Relaxed structures: Mg2Zr3O8

In Mg2Zr3O8, one Zr atom in 6 was replaced by La, Ta or Bi. All runs used one cell of 26 atoms, in which the atoms and the lattice relaxed.

La substituting for Zr in Mg2Zr3O8 (P63mc), 1 in 6, spin-polarized, relaxed in PBE (VASP):
26
Lattice="6.5444 -0.07 0.177 -3.3328 5.6326 -0.177 0.2606 -0.1505 9.2228" pbc="T T T"
Mg 3.395 1.748 0.328
O -0.024 3.722 1.084
O 4.967 0.841 1.394
O 1.782 0.863 1.475
O 3.355 3.588 1.475
Zr 0.041 1.811 2.123
Zr 1.664 4.621 2.123
Zr -1.66 4.667 2.243
O -1.408 2.827 3.4
O 1.414 2.892 3.358
O 0.059 5.369 3.4
O 6.522 -0.057 3.453
Mg 3.188 1.868 3.724
Mg 0.029 3.691 4.761
O 3.232 1.842 5.768
O -1.532 4.593 5.802
O 0.445 2.133 6.069
O 1.587 4.11 6.069
La 5.166 0.726 6.408
Zr 1.863 0.76 7.079
Zr 3.485 3.569 7.079
O 6.713 -0.167 8.01
O 3.444 0.019 8.113
O 4.917 2.57 8.113
Mg 0.256 3.561 8.07
O 2.087 2.504 8.286

Ta substituting for Zr in Mg2Zr3O8 (P63mc), 1 in 6, spin-polarized, relaxed in PBE (VASP):
26
Lattice="6.3394 0.0189 0.006 -3.1533 5.4995 -0.006 0.0092 -0.0053 9.5099" pbc="T T T"
Mg 3.195 1.835 0.287
O 0.025 3.664 1.178
O 1.627 0.934 1.364
O 4.729 0.948 1.4
O 3.19 3.642 1.364
Zr 0.016 1.803 2.318
Zr -1.586 4.594 2.297
Zr 1.633 4.603 2.318
O -3.143 5.494 3.333
O -1.398 2.855 3.537
O 0.014 5.302 3.537
O 1.435 2.851 3.557
Mg 3.201 1.831 3.893
Mg -0.012 3.686 5.021
O 3.218 1.821 5.94
O -0.081 1.854 6.112
O -1.542 4.569 6.123
O 1.54 4.662 6.112
Zr 1.569 0.91 7.072
Ta 4.786 0.916 7.072
Zr 3.182 3.705 7.072
O 6.306 0.038 8.114
O 3.23 0.21 8.303
O 4.619 2.616 8.303
O 1.764 2.66 8.29
Mg 0.021 3.667 8.638

Bi substituting for Zr in Mg2Zr3O8 (P63mc), 1 in 6, spin-polarized, relaxed in PBE (VASP):
26
Lattice="6.4704 -0.0241 0.0557 -3.2561 5.5915 -0.0557 0.0821 -0.0474 9.4486" pbc="T T T"
Mg 3.25 1.835 0.329
O -0.006 3.715 1.157
O 1.678 0.927 1.417
O 4.836 0.919 1.405
O 3.251 3.651 1.417
Zr 0.005 1.824 2.269
Zr -1.648 4.663 2.293
Zr 1.637 4.652 2.269
O 6.466 -0.022 3.358
O -1.431 2.883 3.493
O 1.417 2.894 3.471
O 0.002 5.366 3.493
Mg 3.203 1.862 3.796
Mg 0.02 3.7 4.958
O 3.154 1.891 5.853
O 0.205 1.941 6.063
O 1.637 4.419 6.063
O -1.546 4.604 6.075
Bi 4.921 0.87 6.937
Zr 1.662 0.863 7.08
Zr 3.298 3.697 7.08
O -3.168 5.541 8.02
O 3.268 0.124 8.309
O 1.896 2.617 8.311
O 4.741 2.676 8.309
Mg 0.097 3.656 8.54

Bi substituting for Zr in Mg2Zr3O8 (P63mc), 1 in 6, spin-polarized, relaxed in r2SCAN (VASP):
26
Lattice="6.4417 -0.0219 0.0668 -3.2398 5.5677 -0.0668 0.0995 -0.0575 9.257" pbc="T T T"
Mg 3.25 1.821 0.326
O -0.004 3.699 1.112
O 1.695 0.921 1.394
O 4.81 0.92 1.38
O 3.252 3.618 1.394
Zr 0.012 1.815 2.21
Zr 1.636 4.627 2.21
Zr -1.631 4.639 2.251
O 6.437 -0.019 3.315
O -1.412 2.864 3.433
O 1.414 2.881 3.404
O 0.015 5.337 3.433
Mg 3.194 1.853 3.693
Mg 0.031 3.679 4.857
O 3.146 1.881 5.728
O -1.522 4.576 5.946
O 0.22 1.951 5.953
O 1.622 4.38 5.953
Bi 4.908 0.864 6.775
Zr 1.666 0.856 6.95
Zr 3.294 3.676 6.95
O 6.52 -0.067 7.988
O 3.28 0.122 8.143
O 4.736 2.644 8.143
O 1.908 2.596 8.168
Mg 0.113 3.632 8.318
